Relaxed structures: ZrMoSe3Te

In ZrMoSe3Te at 4 GPa, every Mo atom was replaced by Ta, W or Re. Each began in the structure of ZrMoSe3Te, and the atoms and the lattice relaxed at 4 GPa within its symmetry.

ZrMoSe3Te (P3m1), at 4 GPa, relaxed in optB88-vdW (CP2K):
{"group": "P3m1", "cell": {"a": 3.477, "c": 13.042}, "sites": [["Mo", "1b", "1/3", "2/3", 0.7434], ["Se", "1a", 0, 0, 0.619], ["Se", "1a", 0, 0, 0.868], ["Se", "1b", "1/3", "2/3", 0.3975], ["Te", "1b", "1/3", "2/3", 0.1045], ["Zr", "1a", 0, 0, 0.2676]]}

ZrTaSe3Te (P3m1), at 4 GPa, relaxed in r2SCAN+rVV10 (our DFT code):
{"group": "P3m1", "cell": {"a": 3.538, "c": 12.755}, "sites": [["Se", "1a", 0, 0, 0.6166], ["Se", "1a", 0, 0, 0.8704], ["Se", "1b", "1/3", "2/3", 0.3953], ["Ta", "1b", "1/3", "2/3", 0.7432], ["Te", "1b", "1/3", "2/3", 0.1072], ["Zr", "1a", 0, 0, 0.2673]]}

ZrTaSe3Te (P3m1), at 4 GPa, relaxed in rVV10 (our DFT code):
{"group": "P3m1", "cell": {"a": 3.556, "c": 12.918}, "sites": [["Se", "1a", 0, 0, 0.615], ["Se", "1a", 0, 0, 0.8714], ["Se", "1b", "1/3", "2/3", 0.3976], ["Ta", "1b", "1/3", "2/3", 0.7428], ["Te", "1b", "1/3", "2/3", 0.1048], ["Zr", "1a", 0, 0, 0.2685]]}

ZrTaSe3Te (P3m1), at 4 GPa, relaxed in optB88-vdW (CP2K):
{"group": "P3m1", "cell": {"a": 3.56, "c": 12.896}, "sites": [["Se", "1a", 0, 0, 0.6158], ["Se", "1a", 0, 0, 0.87], ["Se", "1b", "1/3", "2/3", 0.396], ["Ta", "1b", "1/3", "2/3", 0.7425], ["Te", "1b", "1/3", "2/3", 0.1073], ["Zr", "1a", 0, 0, 0.2684]]}

ZrWSe3Te (P3m1), at 4 GPa, relaxed in r2SCAN+rVV10 (our DFT code):
{"group": "P3m1", "cell": {"a": 3.427, "c": 12.991}, "sites": [["Se", "1a", 0, 0, 0.6197], ["Se", "1a", 0, 0, 0.8678], ["Se", "1b", "1/3", "2/3", 0.3976], ["Te", "1b", "1/3", "2/3", 0.1038], ["W", "1b", "1/3", "2/3", 0.7437], ["Zr", "1a", 0, 0, 0.2673]]}

ZrWSe3Te (P3m1), at 4 GPa, relaxed in rVV10 (our DFT code):
{"group": "P3m1", "cell": {"a": 3.456, "c": 13.133}, "sites": [["Se", "1a", 0, 0, 0.6179], ["Se", "1a", 0, 0, 0.8688], ["Se", "1b", "1/3", "2/3", 0.3998], ["Te", "1b", "1/3", "2/3", 0.1021], ["W", "1b", "1/3", "2/3", 0.7433], ["Zr", "1a", 0, 0, 0.2682]]}

ZrWSe3Te (P3m1), at 4 GPa, relaxed in optB88-vdW (CP2K):
{"group": "P3m1", "cell": {"a": 3.467, "c": 13.106}, "sites": [["Se", "1a", 0, 0, 0.6189], ["Se", "1a", 0, 0, 0.8678], ["Se", "1b", "1/3", "2/3", 0.3974], ["Te", "1b", "1/3", "2/3", 0.1049], ["W", "1b", "1/3", "2/3", 0.7433], ["Zr", "1a", 0, 0, 0.2678]]}

ZrReSe3Te (P3m1), at 4 GPa, relaxed in r2SCAN+rVV10 (our DFT code):
{"group": "P3m1", "cell": {"a": 3.516, "c": 12.502}, "sites": [["Re", "1b", "1/3", "2/3", 0.7446], ["Se", "1a", 0, 0, 0.6244], ["Se", "1a", 0, 0, 0.8652], ["Se", "1b", "1/3", "2/3", 0.3976], ["Te", "1b", "1/3", "2/3", 0.1033], ["Zr", "1a", 0, 0, 0.265]]}

ZrReSe3Te (P3m1), at 4 GPa, relaxed in rVV10 (our DFT code):
{"group": "P3m1", "cell": {"a": 3.553, "c": 12.603}, "sites": [["Re", "1b", "1/3", "2/3", 0.7443], ["Se", "1a", 0, 0, 0.6222], ["Se", "1a", 0, 0, 0.867], ["Se", "1b", "1/3", "2/3", 0.3993], ["Te", "1b", "1/3", "2/3", 0.1016], ["Zr", "1a", 0, 0, 0.2656]]}

ZrReSe3Te (P3m1), at 4 GPa, relaxed in optB88-vdW (CP2K):
{"group": "P3m1", "cell": {"a": 3.549, "c": 12.637}, "sites": [["Re", "1b", "1/3", "2/3", 0.744], ["Se", "1a", 0, 0, 0.6229], ["Se", "1a", 0, 0, 0.8656], ["Se", "1b", "1/3", "2/3", 0.3977], ["Te", "1b", "1/3", "2/3", 0.104], ["Zr", "1a", 0, 0, 0.2658]]}
